Relaxed structures: MgCd2HgSe4

A uniaxial stress strained MgCd2HgSe4 along [010]. Positive strain is tensile. Indices refer to the conventional cell of the ordered crystal (Pmm2). On the tetragonal axes of the simpler crystal in which Mg and Hg aren't told apart, [010] is of the type <100>. The atoms and the rest of the lattice relaxed, so that the only stress is the imposed one.

MgCd2HgSe4 (Pmm2), -3% uniaxial strain along [010], relaxed in PBE (VASP):
{"group": "Pmm2", "cell": {"a": 4.368, "b": 8.442, "c": 6.285}, "sites": [["Cd", "2g", 0, 0.2557, 0.0034], ["Hg", "1c", 0.5, 0, 0.501], ["Mg", "1d", 0.5, 0.5, 0.506], ["Se", "1a", 0, 0, 0.7543], ["Se", "1b", 0, 0.5, 0.7312], ["Se", "2h", 0.5, 0.2596, 0.2504]]}

MgCd2HgSe4 (Pmm2), -1.5% uniaxial strain along [010], relaxed in PBE (VASP):
{"group": "Pmm2", "cell": {"a": 4.369, "b": 8.573, "c": 6.223}, "sites": [["Cd", "2g", 0, 0.2555, 0.0019], ["Hg", "1c", 0.5, 0, 0.4995], ["Mg", "1d", 0.5, 0.5, 0.5047], ["Se", "1a", 0, 0, 0.7557], ["Se", "1b", 0, 0.5, 0.7325], ["Se", "2h", 0.5, 0.2593, 0.2519]]}

MgCd2HgSe4 (Pmm2), +1.5% uniaxial strain along [010], relaxed in PBE (VASP):
{"group": "Pmm2", "cell": {"a": 4.372, "b": 8.834, "c": 6.094}, "sites": [["Cd", "2g", 0, 0.2552, 0.999], ["Hg", "1c", 0.5, 0, 0.4971], ["Mg", "1d", 0.5, 0.5, 0.5017], ["Se", "1a", 0, 0, 0.7587], ["Se", "1b", 0, 0.5, 0.7348], ["Se", "2h", 0.5, 0.2585, 0.2548]]}

MgCd2HgSe4 (Pmm2), +3% uniaxial strain along [010], relaxed in PBE (VASP):
{"group": "Pmm2", "cell": {"a": 4.375, "b": 8.965, "c": 6.026}, "sites": [["Cd", "2g", 0, 0.2553, 0.9977], ["Hg", "1c", 0.5, 0, 0.4964], ["Mg", "1d", 0.5, 0.5, 0.5], ["Se", "1a", 0, 0, 0.7604], ["Se", "1b", 0, 0.5, 0.7356], ["Se", "2h", 0.5, 0.2581, 0.2561]]}

MgCd2HgSe4 (Pmm2), +3% uniaxial strain along [010], other dimensions held, relaxed in PBE (VASP):
{"group": "Pmm2", "cell": {"a": 4.37, "b": 8.965, "c": 6.159}, "sites": [["Cd", "2g", 0, 0.2551, 0.9978], ["Hg", "1c", 0.5, 0, 0.4965], ["Mg", "1d", 0.5, 0.5, 0.5], ["Se", "1a", 0, 0, 0.7598], ["Se", "1b", 0, 0.5, 0.7367], ["Se", "2h", 0.5, 0.2581, 0.2557]]}
